Relaxed structures: InAs

In InAs, every In atom was replaced by Al or Ga. Each began in the structure of InAs, and the atoms and the lattice relaxed within its symmetry.

InAs (P63mc), relaxed in LDA:
{"group": "P6_3mc", "cell": {"a": 4.251, "c": 6.99}, "sites": [["As", "2b", "1/3", "2/3", 0.3748], ["In", "2b", "1/3", "2/3", 0.0007]]}

AlAs (P63mc), relaxed in LDA:
{"group": "P6_3mc", "cell": {"a": 3.971, "c": 6.529}, "sites": [["Al", "2b", "1/3", "2/3", 0.0005], ["As", "2b", "1/3", "2/3", 0.375]]}

GaAs (P63mc), held on the lattice of InAs, relaxed in LDA:
{"group": "P6_3mc", "cell": {"a": 4.251, "c": 6.99}, "sites": [["As", "2b", "1/3", "2/3", 0.3753], ["Ga", "2b", "1/3", "2/3", 0.0002]]}
